Relaxed structures: Ta3NbSi4C8

One point defect at a time was put into Ta3NbSi4C8: C vacancy (site 1 of 8); Nb-on-Si antisite (site 2 of 4); Ta vacancy (site 1 of 3). The perfect cell has 48 atoms. Its lattice was held, and the atoms relaxed.

Ta3NbSi4C8 (P3m1), relaxed in PBE (VASP):
{"group": "P3m1", "cell": {"a": 3.223, "c": 22.025}, "sites": [["C", "1a", 0, 0, 0.3697], ["C", "1a", 0, 0, 0.8694], ["C", "1b", "1/3", "2/3", 0.1209], ["C", "1b", "1/3", "2/3", 0.6427], ["C", "1c", "2/3", "1/3", 0.0077], ["C", "1c", "2/3", "1/3", 0.2341], ["C", "1c", "2/3", "1/3", 0.5085], ["C", "1c", "2/3", "1/3", 0.7553], ["Nb", "1a", 0, 0, 0.4659], ["Si", "1b", "1/3", "2/3", 0.2095], ["Si", "1b", "1/3", "2/3", 0.7283], ["Si", "1c", "2/3", "1/3", 0.0952], ["Si", "1c", "2/3", "1/3", 0.843], ["Ta", "1a", 0, 0, 0.9672], ["Ta", "1c", "2/3", "1/3", 0.3336], ["Ta", "1c", "2/3", "1/3", 0.6009]]}

A neutral C vacancy (site 1 of 8) in Ta3NbSi4C8 (P3m1), 48-atom cell, relaxed in PBE (VASP):
{"group": "P31m", "cell": {"a": 5.582, "c": 22.025}, "sites": [["C", "1a", 0, 0, 0.8695], ["C", "2b", "1/3", "2/3", 0.3631], ["C", "2b", "1/3", "2/3", 0.8695], ["C", "3c", 0, 0.3332, 0.0092], ["C", "3c", 0, 0.3333, 0.7544], ["C", "3c", 0, 0.3333, 0.2378], ["C", "3c", 0, 0.337, 0.5057], ["C", "3c", 0, 0.6662, 0.1234], ["C", "3c", 0, 0.6665, 0.6408], ["Nb", "1a", 0, 0, 0.4662], ["Nb", "2b", "1/3", "2/3", 0.4604], ["Si", "3c", 0, 0.3332, 0.0973], ["Si", "3c", 0, 0.3334, 0.8428], ["Si", "3c", 0, 0.6665, 0.727], ["Si", "3c", 0, 0.6678, 0.2127], ["Ta", "1a", 0, 0, 0.968], ["Ta", "2b", "1/3", "2/3", 0.9681], ["Ta", "3c", 0, 0.2971, 0.3371], ["Ta", "3c", 0, 0.332, 0.5986]]}

A neutral Nb-on-Si antisite (site 2 of 4) in Ta3NbSi4C8 (P3m1), 48-atom cell, relaxed in PBE (VASP):
{"group": "P31m", "cell": {"a": 5.582, "c": 22.025}, "sites": [["C", "1a", 0, 0, 0.0082], ["C", "1a", 0, 0, 0.2256], ["C", "1a", 0, 0, 0.5089], ["C", "1a", 0, 0, 0.7553], ["C", "2b", "1/3", "2/3", 0.0073], ["C", "2b", "1/3", "2/3", 0.2356], ["C", "2b", "1/3", "2/3", 0.5082], ["C", "2b", "1/3", "2/3", 0.7553], ["C", "3c", 0, 0.3339, 0.6426], ["C", "3c", 0, 0.369, 0.122], ["C", "3c", 0, 0.6669, 0.8694], ["C", "3c", 0, 0.6745, 0.3694], ["Nb", "1a", 0, 0, 0.1037], ["Nb", "3c", 0, 0.6673, 0.4655], ["Si", "1a", 0, 0, 0.8431], ["Si", "2b", "1/3", "2/3", 0.0931], ["Si", "2b", "1/3", "2/3", 0.8432], ["Si", "3c", 0, 0.3334, 0.7284], ["Si", "3c", 0, 0.3457, 0.2095], ["Ta", "1a", 0, 0, 0.3289], ["Ta", "1a", 0, 0, 0.6012], ["Ta", "2b", "1/3", "2/3", 0.3354], ["Ta", "2b", "1/3", "2/3", 0.6006], ["Ta", "3c", 0, 0.6671, 0.9676]]}

A neutral Ta vacancy (site 1 of 3) in Ta3NbSi4C8 (P3m1), 48-atom cell, relaxed in PBE (VASP):
{"group": "P31m", "cell": {"a": 5.582, "c": 22.025}, "sites": [["C", "1a", 0, 0, 0.0089], ["C", "1a", 0, 0, 0.2279], ["C", "1a", 0, 0, 0.5081], ["C", "1a", 0, 0, 0.7545], ["C", "2b", "1/3", "2/3", 0.0076], ["C", "2b", "1/3", "2/3", 0.2366], ["C", "2b", "1/3", "2/3", 0.5057], ["C", "2b", "1/3", "2/3", 0.755], ["C", "3c", 0, 0.3358, 0.6417], ["C", "3c", 0, 0.3373, 0.1213], ["C", "3c", 0, 0.6578, 0.3722], ["C", "3c", 0, 0.6671, 0.8694], ["Nb", "3c", 0, 0.671, 0.4641], ["Si", "1a", 0, 0, 0.0987], ["Si", "1a", 0, 0, 0.8426], ["Si", "2b", "1/3", "2/3", 0.0957], ["Si", "2b", "1/3", "2/3", 0.8429], ["Si", "3c", 0, 0.3306, 0.2108], ["Si", "3c", 0, 0.334, 0.7276], ["Ta", "1a", 0, 0, 0.6013], ["Ta", "2b", "1/3", "2/3", 0.3358], ["Ta", "2b", "1/3", "2/3", 0.599], ["Ta", "3c", 0, 0.668, 0.9675]]}
